Relaxed structures: Ba3CaMg4

In Ba3CaMg4, one Mg atom in 16 (9-fold site) was replaced by Mn or In. All runs used one cell of 32 atoms, in which the atoms and the lattice relaxed.

Ba3CaMg4 (P4/mmm), relaxed in r2SCAN:
{"group": "P4/mmm", "cell": {"a": 4.271, "c": 17.148}, "sites": [["Ba", "1a", 0, 0, 0], ["Ba", "2g", 0, 0, 0.2645], ["Ca", "1b", 0, 0, 0.5], ["Mg", "2h", 0.5, 0.5, 0.1316], ["Mg", "2h", 0.5, 0.5, 0.401]]}

Ba3CaMg4 (P4/mmm), relaxed in PBEsol:
{"group": "P4/mmm", "cell": {"a": 4.191, "c": 16.776}, "sites": [["Ba", "1a", 0, 0, 0], ["Ba", "2g", 0, 0, 0.2631], ["Ca", "1b", 0, 0, 0.5], ["Mg", "2h", 0.5, 0.5, 0.1313], ["Mg", "2h", 0.5, 0.5, 0.3974]]}

Ba3CaMg4 (P4/mmm), relaxed in HSE06:
{"group": "P4/mmm", "cell": {"a": 4.289, "c": 17.12}, "sites": [["Ba", "1a", 0, 0, 0], ["Ba", "2g", 0, 0, 0.264], ["Ca", "1b", 0, 0, 0.5], ["Mg", "2h", 0.5, 0.5, 0.1317], ["Mg", "2h", 0.5, 0.5, 0.3993]]}

Mn substituting for Mg (9-fold site) in Ba3CaMg4 (P4/mmm), 1 in 16, spin-polarized, relaxed in r2SCAN:
{"group": "I4mm", "cell": {"a": 8.506, "c": 34.364}, "sites": [["Ba", "8c", 0.2459, 0.2459, 0.3831], ["Ba", "8c", 0.249, 0.249, 0.7502], ["Ba", "8c", 0.2496, 0.2496, 0.1175], ["Ca", "8c", 0.2466, 0.2466, 0.4991], ["Mg", "2a", 0, 0, 0.0481], ["Mg", "2a", 0, 0, 0.1848], ["Mg", "2a", 0, 0, 0.3148], ["Mg", "2a", 0, 0, 0.5479], ["Mg", "2a", 0, 0, 0.6835], ["Mg", "2a", 0, 0, 0.8179], ["Mg", "2a", 0, 0, 0.95], ["Mg", "4b", 0, 0.5, 0.0494], ["Mg", "4b", 0, 0.5, 0.1842], ["Mg", "4b", 0, 0.5, 0.3164], ["Mg", "4b", 0, 0.5, 0.4501], ["Mn", "2a", 0, 0, 0.453]]}

Mn substituting for Mg (9-fold site) in Ba3CaMg4 (P4/mmm), 1 in 16, spin-polarized, relaxed in PBEsol:
{"group": "I4mm", "cell": {"a": 8.327, "c": 33.603}, "sites": [["Ba", "8c", 0.2432, 0.2432, 0.3829], ["Ba", "8c", 0.2482, 0.2482, 0.7505], ["Ba", "8c", 0.2491, 0.2491, 0.1179], ["Ca", "8c", 0.2446, 0.2446, 0.4986], ["Mg", "2a", 0, 0, 0.049], ["Mg", "2a", 0, 0, 0.1856], ["Mg", "2a", 0, 0, 0.314], ["Mg", "2a", 0, 0, 0.5495], ["Mg", "2a", 0, 0, 0.6835], ["Mg", "2a", 0, 0, 0.8188], ["Mg", "2a", 0, 0, 0.9479], ["Mg", "4b", 0, 0.5, 0.0508], ["Mg", "4b", 0, 0.5, 0.1843], ["Mg", "4b", 0, 0.5, 0.3167], ["Mg", "4b", 0, 0.5, 0.4483], ["Mn", "2a", 0, 0, 0.452]]}

In substituting for Mg (9-fold site) in Ba3CaMg4 (P4/mmm), 1 in 16, relaxed in r2SCAN:
{"group": "I4mm", "cell": {"a": 8.488, "c": 34.469}, "sites": [["Ba", "8c", 0.2451, 0.2451, 0.3833], ["Ba", "8c", 0.2491, 0.2491, 0.7504], ["Ba", "8c", 0.2498, 0.2498, 0.1176], ["Ca", "8c", 0.2437, 0.2437, 0.4989], ["In", "2a", 0, 0, 0.4509], ["Mg", "2a", 0, 0, 0.0481], ["Mg", "2a", 0, 0, 0.185], ["Mg", "2a", 0, 0, 0.3139], ["Mg", "2a", 0, 0, 0.5493], ["Mg", "2a", 0, 0, 0.6843], ["Mg", "2a", 0, 0, 0.8173], ["Mg", "2a", 0, 0, 0.9503], ["Mg", "4b", 0, 0.5, 0.0492], ["Mg", "4b", 0, 0.5, 0.1843], ["Mg", "4b", 0, 0.5, 0.3165], ["Mg", "4b", 0, 0.5, 0.4502]]}

In substituting for Mg (9-fold site) in Ba3CaMg4 (P4/mmm), 1 in 16, relaxed in PBEsol:
{"group": "I4mm", "cell": {"a": 8.32, "c": 33.768}, "sites": [["Ba", "8c", 0.2452, 0.2452, 0.3828], ["Ba", "8c", 0.2491, 0.2491, 0.7504], ["Ba", "8c", 0.2493, 0.2493, 0.118], ["Ca", "8c", 0.2441, 0.2441, 0.4988], ["In", "2a", 0, 0, 0.4494], ["Mg", "2a", 0, 0, 0.0495], ["Mg", "2a", 0, 0, 0.1853], ["Mg", "2a", 0, 0, 0.314], ["Mg", "2a", 0, 0, 0.5511], ["Mg", "2a", 0, 0, 0.6842], ["Mg", "2a", 0, 0, 0.8172], ["Mg", "2a", 0, 0, 0.9487], ["Mg", "4b", 0, 0.5, 0.0507], ["Mg", "4b", 0, 0.5, 0.1845], ["Mg", "4b", 0, 0.5, 0.3163], ["Mg", "4b", 0, 0.5, 0.4486]]}

In substituting for Mg (9-fold site) in Ba3CaMg4 (P4/mmm), 1 in 16, relaxed in HSE06:
{"group": "I4mm", "cell": {"a": 8.521, "c": 34.46}, "sites": [["Ba", "8c", 0.2455, 0.2455, 0.3829], ["Ba", "8c", 0.2494, 0.2494, 0.7505], ["Ba", "8c", 0.25, 0.25, 0.1178], ["Ca", "8c", 0.2434, 0.2434, 0.4989], ["In", "2a", 0, 0, 0.4498], ["Mg", "2a", 0, 0, 0.0492], ["Mg", "2a", 0, 0, 0.1848], ["Mg", "2a", 0, 0, 0.3142], ["Mg", "2a", 0, 0, 0.5498], ["Mg", "2a", 0, 0, 0.6847], ["Mg", "2a", 0, 0, 0.817], ["Mg", "2a", 0, 0, 0.9496], ["Mg", "4b", 0, 0.5, 0.05], ["Mg", "4b", 0, 0.5, 0.1843], ["Mg", "4b", 0, 0.5, 0.3166], ["Mg", "4b", 0, 0.5, 0.4492]]}
